Relaxed structures: RbNaHgF6

One point defect at a time was put into RbNaHgF6: F vacancy; F interstitial; Rb interstitial. The perfect cell has 27 atoms. Its lattice was held, and the atoms relaxed.

RbNaHgF6 (P312), relaxed in PBEsol:
{"group": "P312", "cell": {"a": 5.875, "c": 5.851}, "sites": [["F", "6l", 0.3831, 0.0301, 0.698], ["Hg", "1f", "2/3", "1/3", 0.5], ["Na", "1d", "1/3", "2/3", 0.5], ["Rb", "1a", 0, 0, 0]]}

RbNaHgF6 (P312), relaxed in r2SCAN+D4:
{"group": "P312", "cell": {"a": 5.819, "c": 5.875}, "sites": [["F", "6l", 0.382, 0.0268, 0.6977], ["Hg", "1f", "2/3", "1/3", 0.5], ["Na", "1d", "1/3", "2/3", 0.5], ["Rb", "1a", 0, 0, 0]]}

A neutral F vacancy in RbNaHgF6 (P312), 27-atom cell, relaxed in r2SCAN:
26
Lattice="5.8328 0 5.9119 -2.9164 5.0513 5.9119 -2.9164 -5.0513 5.9119" pbc="T T T"
F -1.112 -1.923 4.144
F -1.2 1.781 4.274
Rb -0.129 -0.155 6.02
F 1.34 -2.176 7.276
F 1.303 1.805 7.313
F 3.881 0.181 7.641
F -2.071 3.136 7.575
F -1.709 -3.206 7.886
F -2.103 0.036 7.916
Na -0.026 3.136 8.402
Na 2.997 -1.651 8.614
Hg 2.924 1.694 8.815
Hg 0.036 -3.181 8.865
Hg -2.942 1.665 8.99
Na -2.923 -1.674 9.181
F 2.055 0.228 9.732
F 1.693 3.068 9.92
F 1.708 -3.143 9.964
F -0.777 -1.746 10.03
F -1.269 2.044 9.952
F -3.27 0.056 10.52
Rb -5.745 -0.054 11.689
Rb -0.416 0.294 11.903
F 0.897 -1.895 13.823
F -2.326 0.133 13.882
F 1.205 1.394 13.935

A neutral F vacancy in RbNaHgF6 (P312), 27-atom cell, relaxed in PBEsol:
26
Lattice="5.8751 0 5.851 -2.9376 5.088 5.851 -2.9376 -5.088 5.851" pbc="T T T"
F -1.013 -1.921 4.079
F -1.181 1.799 4.204
Rb -2.894 5.014 5.787
Rb -0.115 -0.107 5.951
F 1.258 -2.035 7.283
F 1.285 1.769 7.354
F 3.876 0.177 7.586
F -2.023 3.183 7.586
F -1.706 -3.216 7.709
F -2.141 0.102 7.768
Na 0.024 3.17 8.481
Na 2.986 -1.668 8.595
Hg 0.01 -3.231 8.738
Hg 2.962 1.688 8.749
Hg -2.948 1.694 8.852
Na -2.973 -1.677 8.981
F 2.123 0.21 9.775
F 1.652 -3.245 9.884
F -1.221 1.934 9.928
F 1.842 3.107 9.867
F -0.885 -1.878 9.977
F -3.56 0.113 10.195
Rb -0.234 0.164 11.784
F 0.915 -1.943 13.583
F 1.21 1.605 13.605
F -2.346 0.126 13.652

A neutral F vacancy in RbNaHgF6 (P312), 27-atom cell, relaxed in r2SCAN+D4:
26
Lattice="5.8186 0 5.8749 -2.9093 5.0391 5.8749 -2.9093 -5.0391 5.8749" pbc="T T T"
F -1.119 -1.927 4.141
F -1.248 1.802 4.282
Rb -0.125 -0.149 5.975
F 1.36 -2.169 7.223
F 1.294 1.849 7.215
F -2.117 3.122 7.519
F 3.879 0.22 7.571
F -1.682 -3.27 7.878
F -2.11 -0.014 7.85
Na -0.057 3.155 8.295
Na 3.027 -1.621 8.537
Hg 0.072 -3.172 8.827
Hg 2.882 1.714 8.756
Hg -2.932 1.634 8.945
Na -2.913 -1.701 9.133
F 2.013 0.23 9.63
F 1.743 -3.078 9.918
F -1.261 2.025 9.86
F 1.599 3.043 9.88
F -0.763 -1.739 9.967
F -3.221 0.029 10.486
Rb -0.37 0.3 11.811
F 0.861 -1.848 13.771
F -2.237 0.141 13.83
F 1.202 1.344 13.897
Rb 0.078 -0.07 17.449

A neutral F interstitial in RbNaHgF6 (P312), 27-atom cell, relaxed in r2SCAN:
28
Lattice="5.8328 0 5.9119 -2.9164 5.0513 5.9119 -2.9164 -5.0513 5.9119" pbc="T T T"
F 2.147 0.071 3.924
F -0.998 -2.081 4.011
F -1.14 1.744 4.224
Rb 0.005 -0.14 5.838
Rb -2.922 4.911 5.986
F -1.777 -3.308 7.6
F -2.008 0.09 7.847
F 1.131 1.529 7.757
F -1.919 2.97 7.813
F 0.779 -2.039 7.853
F 3.686 0.071 7.9
Na 0.116 3.261 8.73
Hg -0.027 -3.505 8.828
Na -2.916 -1.83 8.868
Hg 2.943 1.547 8.908
Hg -2.916 1.568 8.868
Na 2.8 -1.791 9.006
F -3.825 0.09 9.889
F 2.137 3.012 9.883
F 1.786 -3.523 9.979
F -1.102 -2.12 10.121
F 2.168 -0.037 10.2
F -1.076 2.341 10.486
Rb 0 -0.37 11.824
F 0 2.408 11.824
F 1.076 2.341 13.162
F -2.168 -0.037 13.448
F 1.102 -2.12 13.526

A neutral F interstitial in RbNaHgF6 (P312), 27-atom cell, relaxed in PBEsol:
28
Lattice="5.8751 0 5.851 -2.9376 5.088 5.851 -2.9376 -5.088 5.851" pbc="T T T"
F -1.008 -2.081 3.977
F 2.181 0.046 3.955
F -1.159 1.703 4.152
Rb 0.038 -0.12 5.789
F -1.779 -3.385 7.55
F 1.201 1.613 7.633
F 3.694 0.046 7.747
F -1.93 3.007 7.725
F 0.755 -2.019 7.751
F -2.023 0.126 7.761
Na 0.132 3.298 8.689
Hg -0.038 -3.528 8.754
Na -2.938 -1.832 8.776
Hg -2.938 1.609 8.776
Hg 2.976 1.56 8.799
Na 2.805 -1.79 8.864
F -3.852 0.126 9.792
F 2.183 3.069 9.802
F 1.736 -3.475 9.92
F -1.12 -2.158 10.03
F 2.147 0.001 10.051
F -1.086 2.268 10.37
Rb 0 -0.408 11.702
F 0 2.33 11.702
Rb 2.9 4.968 11.764
F 1.086 2.268 13.034
F 1.12 -2.158 13.374
F -2.147 0.001 13.353

A neutral F interstitial in RbNaHgF6 (P312), 27-atom cell, relaxed in r2SCAN+D4:
28
Lattice="5.8186 0 5.8749 -2.9093 5.0391 5.8749 -2.9093 -5.0391 5.8749" pbc="T T T"
F 2.129 0.073 3.881
F -0.992 -2.081 3.996
F -1.132 1.769 4.228
Rb -0.005 -0.141 5.798
Rb -2.904 4.898 5.952
F -1.777 -3.27 7.522
F 1.11 1.494 7.725
F 0.785 -2.039 7.799
F -2.006 0.083 7.789
F -1.917 2.958 7.753
F 3.69 0.073 7.869
Na 0.116 3.247 8.657
Hg -0.028 -3.497 8.76
Na -2.909 -1.826 8.812
Hg -2.909 1.56 8.812
Hg 2.937 1.542 8.864
Na 2.793 -1.792 8.968
F -3.813 0.083 9.835
F 2.124 3 9.826
F 1.799 -3.545 9.9
F -1.093 -2.116 10.061
F 2.19 -0.044 10.171
F -1.081 2.351 10.418
Rb 0 -0.354 11.75
F 0 2.42 11.75
F 1.081 2.351 13.081
F -2.19 -0.044 13.329
F 1.093 -2.116 13.438

A neutral Rb interstitial in RbNaHgF6 (P312), 27-atom cell, relaxed in r2SCAN:
{"group": "R32", "cell": {"a": 10.103, "c": 17.736}, "sites": [["F", "18f", 0.0678, 0.2118, 0.4297], ["F", "18f", 0.0811, 0.238, 0.7614], ["F", "18f", 0.1035, 0.8879, 0.1087], ["Hg", "9e", 0, 0.3268, 0.5], ["Na", "3b", 0, 0, 0.5], ["Na", "6c", 0, 0, 0.1818], ["Rb", "3a", 0, 0, 0], ["Rb", "9d", 0, 0.6477, 0]]}

A neutral Rb interstitial in RbNaHgF6 (P312), 27-atom cell, relaxed in PBEsol:
{"group": "R32", "cell": {"a": 10.176, "c": 17.553}, "sites": [["F", "18f", 0.0717, 0.2154, 0.4299], ["F", "18f", 0.0836, 0.2373, 0.7612], ["F", "18f", 0.1056, 0.2156, 0.1069], ["Hg", "9e", 0, 0.3287, 0.5], ["Na", "3b", 0, 0, 0.5], ["Na", "6c", 0, 0, 0.1833], ["Rb", "3a", 0, 0, 0], ["Rb", "9d", 0, 0.6483, 0]]}

A neutral Rb interstitial in RbNaHgF6 (P312), 27-atom cell, relaxed in r2SCAN+D4:
{"group": "R32", "cell": {"a": 10.078, "c": 17.625}, "sites": [["F", "18f", 0.066, 0.2103, 0.4288], ["F", "18f", 0.0807, 0.2388, 0.7604], ["F", "18f", 0.1016, 0.8863, 0.1095], ["Hg", "9e", 0, 0.3264, 0.5], ["Na", "3b", 0, 0, 0.5], ["Na", "6c", 0, 0, 0.183], ["Rb", "3a", 0, 0, 0], ["Rb", "9d", 0, 0.6476, 0]]}
